Relaxed structures: CaB2O4

One point defect at a time was put into CaB2O4: B vacancy (3-fold site); O vacancy (site 2 of 4); O vacancy (site 4 of 4). The perfect cell has 28 atoms. Its lattice was held, and the atoms relaxed.

CaB2O4 (P1), relaxed in HSE06 (VASP):
28
Lattice="-3.7954 0 -4.6154 -2.59 5.9811 -0.0279 6.5646 0 -4.5039" pbc="T T T"
O 1.468 5.288 -7.688
Ca -0.527 4.154 -6.878
O 2.507 2.482 -6.704
B -1.727 1.597 -6.465
B 3.453 1.597 -6.41
O -2.169 5.872 -5.977
O -1.815 0.692 -5.436
O 3.365 0.692 -5.38
B -3.288 5.744 -5.06
O -3.884 4.399 -5.032
O 1.296 4.399 -4.977
B 1.893 5.744 -5.004
Ca -3.81 1.827 -4.626
Ca 1.37 1.827 -4.571
O -0.775 3.499 -4.452
O 4.405 3.499 -4.397
B -5.009 4.384 -4.214
B 0.171 4.384 -4.158
O -0.272 0.11 -3.669
O 4.908 0.11 -3.613
O 0.083 5.288 -3.128
B -1.39 0.237 -2.752
B 3.79 0.237 -2.696
O -1.987 1.582 -2.725
O 3.193 1.582 -2.669
Ca -1.912 4.154 -2.319
O 1.122 2.482 -2.144
O -3.554 5.872 -1.417

CaB2O4 (started in P1), relaxed in PBEsol (VASP):
{"group": "Cc", "cell": {"a": 5.136, "b": 11.773, "c": 4.771, "beta": 107.19}, "sites": [["B", "4a", 0.2136, 0.3645, 0.9105], ["B", "4a", 0.4251, 0.0207, 0.5957], ["Ca", "4a", 0.4977, 0.347, 0.5025], ["O", "4a", 0.0407, 0.3645, 0.09], ["O", "4a", 0.1693, 0.4425, 0.6852], ["O", "4a", 0.2605, 0.0093, 0.7958], ["O", "4a", 0.4189, 0.2899, 0.9782]]}

CaB2O4 (started in P1), relaxed in r2SCAN (VASP):
{"group": "Cc", "cell": {"a": 5.148, "b": 11.837, "c": 4.778, "beta": 107.09}, "sites": [["B", "4a", 0.2128, 0.3651, 0.91], ["B", "4a", 0.4255, 0.0207, 0.5963], ["Ca", "4a", 0.001, 0.1532, 0.0037], ["O", "4a", 0.0397, 0.3654, 0.0879], ["O", "4a", 0.1692, 0.4427, 0.6865], ["O", "4a", 0.2627, 0.0098, 0.7973], ["O", "4a", 0.415, 0.2905, 0.9762]]}

A neutral B vacancy (3-fold site) in CaB2O4 (P1), 28-atom cell, spin-polarized, relaxed in HSE06 (VASP):
27
Lattice="-3.7954 0 -4.6154 -2.59 5.9811 -0.0279 6.5646 0 -4.5039" pbc="T T T"
O 1.364 5.214 -7.613
O 2.684 2.753 -7.117
Ca -0.664 4.219 -6.712
B -1.706 1.658 -6.506
O -2.261 5.83 -5.945
O 3.809 0.821 -5.543
O -1.85 0.821 -5.424
O -4.139 4.467 -5.109
O 1.185 4.402 -5.007
B 2.013 5.619 -4.973
B -3.404 5.789 -5.041
Ca -3.895 1.869 -4.785
Ca 2.207 2.262 -4.817
O -0.894 3.521 -4.408
O 4.198 3.493 -4.334
B -5.188 4.38 -4.204
B 0.089 4.359 -4.129
O -0.419 0.041 -3.635
O 2.32 5.968 -3.598
O 0.04 5.289 -3.138
B -1.433 0.018 -2.656
B 3.755 0.178 -2.673
O 3.211 1.534 -2.713
Ca -1.921 4.073 -2.366
O -1.99 1.348 -2.158
O 1.235 2.635 -2.187
O -3.463 5.536 -1.382

A neutral B vacancy (3-fold site) in CaB2O4 (P1), 28-atom cell, spin-polarized, relaxed in PBEsol (VASP):
27
Lattice="-3.7199 0 -4.5626 -2.568 5.8864 -0.0033 6.5519 0 -4.5492" pbc="T T T"
O 1.422 5.136 -7.608
O 2.748 2.718 -7.121
Ca -0.584 4.123 -6.706
B -1.666 1.647 -6.48
O -2.144 5.761 -5.878
O 3.791 0.803 -5.569
O -1.794 0.793 -5.399
O 1.218 4.311 -5.002
O -4.017 4.357 -5.04
B 2.046 5.533 -4.964
B -3.303 5.694 -4.983
Ca 2.175 2.187 -4.885
Ca -3.769 1.848 -4.675
O -0.876 3.423 -4.396
O 4.193 3.405 -4.397
B -5.088 4.274 -4.142
B 0.113 4.266 -4.111
O 4.921 0.01 -3.586
O -0.353 0.064 -3.594
O 0.063 5.218 -3.128
B 3.761 0.203 -2.69
O 3.204 1.564 -2.727
B -1.383 0.023 -2.632
Ca -1.873 3.987 -2.319
O 1.182 2.618 -2.211
O -1.979 1.37 -2.123
O -3.399 5.478 -1.321

A neutral B vacancy (3-fold site) in CaB2O4 (P1), 28-atom cell, spin-polarized, relaxed in r2SCAN (VASP):
27
Lattice="-3.7335 0 -4.5761 -2.5741 5.9185 -0.006 6.5628 0 -4.552" pbc="T T T"
O 1.433 5.177 -7.633
O 2.67 2.735 -7.101
Ca -0.571 4.141 -6.743
B -1.67 1.649 -6.488
O -2.155 5.796 -5.897
O 3.804 0.819 -5.58
O -1.795 0.803 -5.408
O 1.219 4.346 -5.007
O -4.023 4.395 -5.049
B 2.048 5.564 -4.98
B -3.309 5.731 -4.994
Ca 2.104 2.145 -4.845
Ca -3.832 1.833 -4.707
O -0.859 3.449 -4.403
O 4.222 3.435 -4.393
B -5.098 4.318 -4.162
B 0.114 4.303 -4.123
O 4.925 0.012 -3.597
O -0.35 0.071 -3.606
O 0.065 5.25 -3.14
B 3.772 0.204 -2.693
O 3.215 1.563 -2.718
B -1.379 0.042 -2.638
Ca -1.887 3.988 -2.321
O -1.962 1.38 -2.15
O 1.192 2.606 -2.228
O -3.413 5.502 -1.332

A neutral O vacancy (site 2 of 4) in CaB2O4 (P1), 28-atom cell, relaxed in HSE06 (VASP):
27
Lattice="-3.7954 0 -4.6154 -2.59 5.9811 -0.0279 6.5646 0 -4.5039" pbc="T T T"
O 1.408 5.302 -7.671
Ca -0.537 4.161 -6.9
O 2.536 2.518 -6.805
B -1.717 1.589 -6.429
B 3.45 1.634 -6.424
O -2.172 5.875 -5.953
O -1.796 0.713 -5.371
O 3.305 0.736 -5.397
B 1.891 5.792 -5.159
O 1.312 4.441 -5.078
O -3.904 4.406 -5.01
B -3.293 5.737 -4.996
Ca -3.891 1.841 -4.633
Ca 1.33 1.797 -4.537
O -0.691 3.461 -4.467
O 4.356 3.548 -4.433
B -5.048 4.414 -4.213
B 0.233 4.39 -4.21
O 4.918 0.141 -3.697
O -0.291 0.021 -3.535
O 0.135 5.262 -3.152
B 3.807 0.237 -2.724
O 3.184 1.565 -2.664
B -1.449 0.169 -2.574
O -1.917 1.579 -2.624
Ca -1.84 4.073 -2.401
O 1.122 2.465 -2.114

A neutral O vacancy (site 2 of 4) in CaB2O4 (P1), 28-atom cell, relaxed in PBEsol (VASP):
27
Lattice="-3.7199 0 -4.5626 -2.568 5.8864 -0.0033 6.5519 0 -4.5492" pbc="T T T"
O 1.465 5.21 -7.654
O -0.529 1.585 -7.238
Ca -0.448 4.087 -6.874
O 2.529 2.504 -6.824
B -1.658 1.587 -6.397
B 3.46 1.63 -6.436
O -2.075 5.782 -5.884
O 3.326 0.723 -5.406
O -1.748 0.689 -5.347
O 1.355 4.335 -5.064
B 1.942 5.695 -5.142
O -3.817 4.292 -4.95
B -3.206 5.634 -4.933
Ca -3.773 1.798 -4.574
Ca 1.391 1.79 -4.542
O -0.683 3.383 -4.471
O 4.32 3.466 -4.493
B -4.978 4.313 -4.153
B 0.253 4.306 -4.202
O 4.938 0.139 -3.7
O -0.235 0.024 -3.496
O 0.153 5.191 -3.145
B 3.816 0.247 -2.734
O -1.889 1.582 -2.607
B -1.399 0.171 -2.539
Ca -1.763 4.01 -2.364
O 1.097 2.458 -2.151

A neutral O vacancy (site 2 of 4) in CaB2O4 (P1), 28-atom cell, relaxed in r2SCAN (VASP):
27
Lattice="-3.7335 0 -4.5761 -2.5741 5.9185 -0.006 6.5628 0 -4.552" pbc="T T T"
O 1.463 5.242 -7.675
O -0.537 1.581 -7.249
Ca -0.478 4.112 -6.892
O 2.547 2.508 -6.823
B -1.665 1.591 -6.413
B 3.469 1.628 -6.442
O -2.095 5.808 -5.905
O -1.756 0.694 -5.368
O 3.33 0.717 -5.422
B 1.94 5.717 -5.153
O 1.353 4.362 -5.059
O -3.832 4.328 -4.955
B -3.221 5.666 -4.952
Ca -3.8 1.817 -4.6
Ca 1.381 1.802 -4.563
O -0.682 3.413 -4.475
O 4.343 3.489 -4.487
B -4.992 4.344 -4.164
B 0.249 4.333 -4.207
O 4.938 0.141 -3.706
O -0.245 0.034 -3.514
O 0.151 5.219 -3.156
B 3.818 0.246 -2.741
O -1.889 1.582 -2.598
B -1.404 0.171 -2.549
Ca -1.791 4.036 -2.373
O 1.117 2.47 -2.147

A neutral O vacancy (site 4 of 4) in CaB2O4 (P1), 28-atom cell, relaxed in HSE06 (VASP):
27
Lattice="-3.7954 0 -4.6154 -2.59 5.9811 -0.0279 6.5646 0 -4.5039" pbc="T T T"
O 1.443 5.087 -7.597
O -0.627 1.628 -7.271
O 3.12 2.368 -7.072
Ca -0.624 4.22 -6.808
B 3.835 1.326 -6.632
B -1.757 1.679 -6.449
O -2.228 5.959 -5.919
O 3.443 0.687 -5.423
O -1.876 0.819 -5.395
O -3.98 4.507 -5.094
B -3.379 5.843 -5.013
O 1.288 4.335 -4.884
B 1.892 5.693 -4.948
Ca -3.953 1.862 -4.766
Ca 1.536 1.801 -4.556
O 4.435 3.382 -4.435
O -0.855 3.545 -4.393
B -5.042 4.325 -4.223
B 0.134 4.376 -4.092
O 4.879 0.103 -3.556
O -0.402 0.171 -3.617
O 0.038 5.354 -3.122
B -1.522 0.2 -2.666
B 3.75 0.274 -2.659
Ca -2.011 4.237 -2.327
O 1.11 2.567 -2.185
O -3.552 5.765 -1.353

A neutral O vacancy (site 4 of 4) in CaB2O4 (P1), 28-atom cell, relaxed in PBEsol (VASP):
27
Lattice="-3.7199 0 -4.5626 -2.568 5.8864 -0.0033 6.5519 0 -4.5492" pbc="T T T"
O 1.489 5.025 -7.593
B 0.042 0.277 -7.235
O -0.531 1.644 -7.221
O 3.114 2.369 -7.088
Ca -0.526 4.154 -6.764
B 3.856 1.339 -6.643
B -1.686 1.674 -6.413
O -2.124 5.851 -5.852
O 3.454 0.676 -5.442
O -1.818 0.791 -5.37
O -3.89 4.39 -5.031
B -3.287 5.734 -4.953
O 1.31 4.231 -4.887
B 1.931 5.592 -4.941
Ca -3.854 1.845 -4.732
Ca 1.585 1.78 -4.554
O 4.397 3.303 -4.49
O -0.848 3.449 -4.379
B -4.98 4.24 -4.166
B 0.152 4.28 -4.078
O 4.895 0.097 -3.569
O -0.34 0.176 -3.579
O 0.056 5.279 -3.117
B -1.471 0.219 -2.634
Ca -1.955 4.171 -2.3
O 1.098 2.559 -2.217
O -3.489 5.667 -1.295

A neutral O vacancy (site 4 of 4) in CaB2O4 (P1), 28-atom cell, relaxed in r2SCAN (VASP):
27
Lattice="-3.7335 0 -4.5761 -2.5741 5.9185 -0.006 6.5628 0 -4.552" pbc="T T T"
O 1.487 5.061 -7.61
B 0.032 0.275 -7.253
O -0.545 1.636 -7.232
O 3.115 2.374 -7.08
Ca -0.543 4.164 -6.799
B 3.856 1.344 -6.649
B -1.7 1.67 -6.43
O -2.146 5.875 -5.874
O 3.462 0.675 -5.451
O -1.83 0.786 -5.392
O -3.903 4.419 -5.029
B 1.932 5.626 -4.951
B -3.302 5.763 -4.969
O 1.317 4.266 -4.888
Ca -3.874 1.854 -4.74
Ca 1.573 1.794 -4.584
O 4.408 3.34 -4.475
O -0.83 3.468 -4.389
B -4.994 4.273 -4.171
B 0.156 4.307 -4.09
O 4.896 0.104 -3.575
O -0.353 0.185 -3.594
O 0.058 5.299 -3.13
B -1.479 0.231 -2.643
Ca -1.962 4.202 -2.308
O 1.107 2.56 -2.21
O -3.504 5.705 -1.305
